Crystal record: Ga4B3P7 (R3)

This crystal was built from Ga4Al3As7 (R3; itself made from GaAs by substitution) by replacing Al by B, then replacing As by P.

How was it computed?
The geometry is from HSE06 (VASP, 520 eV cutoff) under symmetry constraints. Single-point runs followed with SCAN (VASP). Values from r2SCAN (VASP) and the machine-learned potential MACE-MPA-0 follow a separate relaxation.

Computing times, on virtual CPUs of a shared Intel Xeon server
Method | k-points | One run
HSE06 (VASP) | 3×3×3 | 5.9 min on 12 CPUs
r2SCAN (VASP) | 4×4×4 | 4.7 min on 1 CPU
SCAN (VASP) | 4×4×4 | 8.1 min on 1 CPU
MVS (VASP) | 4×4×4 | 3.3 min on 1 CPU
DD-r2SCANH (VASP) | 2×2×2 | 71 s on 4 CPUs
HSE06+BSE (VASP) | 5×5×5 | 24 min on 16 CPUs
MACE-MPA-0 | n/a | under 1 s on 1 CPU
One run is the wall time to compute the 14-atom cell from scratch, at fixed geometry with those k-points, plus any analysis of its bands, orbitals and charges, which differs between methods. One run of DD-r2SCANH (VASP) leaves out the run for its permittivity. Semilocal runs correct the energies, forces and stresses of HSE06 (VASP) for a coarse k-mesh, and a single run's time leaves them out. The time of a method with +BSE in its name includes its semilocal bands and screening, but not the run whose gap it borrows.

The formation energy's elemental references include orthorhombic P. The HSE06 k-mesh is coarse, which can put its gap about 0.05 eV off.

Where are the atoms?
{"space_group": "R3 (No. 146, hexagonal axes)", "abc_angstrom": [9.44, 9.44, 8.746], "angles": [90, 90, 120], "sites": [["B", "9b", 0.2331, 0.1916, 0.1915], ["Ga", "3a", 0, 0, 0.8789], ["Ga", "9b", 0.0902, 0.4742, 0.1825], ["P", "9b", 0.409, 0.1568, 0.1132], ["P", "9b", 0.2811, 0.4046, 0.088], ["P", "3a", 0, 0, 0.1457]]}

Ga has 4 P at 2.30 to 2.35 Å; B has 4 P at 1.97 to 2.07 Å.

What is known of its stability?
At 0 K, MACE-MPA-0 finds no imaginary vibration at the zone centre.

What does the calculation predict?
Band gap (eV): HSE06 gives 1.98, r2SCAN gives 1.53, SCAN gives 1.55
Formation energy (eV/atom): HSE06 gives −0.339, r2SCAN gives −0.356, MACE-MPA-0 gives −0.211
Volume per atom (Å³): HSE06 gives 16.07, r2SCAN gives 16.11, MACE-MPA-0 gives 16.38
Bulk modulus (GPa): MACE-MPA-0 gives 92
Harmonic-mean electron mass (m_e): r2SCAN gives 0.319
Harmonic-mean hole mass (m_e): r2SCAN gives 0.28

In HSE06 the gap is indirect; the valence edge is mainly P p. Excitons were added by the Bethe-Salpeter equation (HSE06+BSE, in VASP), on r2SCAN bands moved rigidly to the gap of HSE06. The equation's k-mesh and limited bands can put its refractive index 5% off, or 10% near the absorption edge. HSE06's gap is often 1 to 3 eV too narrow in a wide-gap crystal, and about 1 eV in a thin film, which puts the excitons too low by as much, and an index up to 15% too high. In HSE06+BSE, the mean refractive index at 589 nm is 3.55.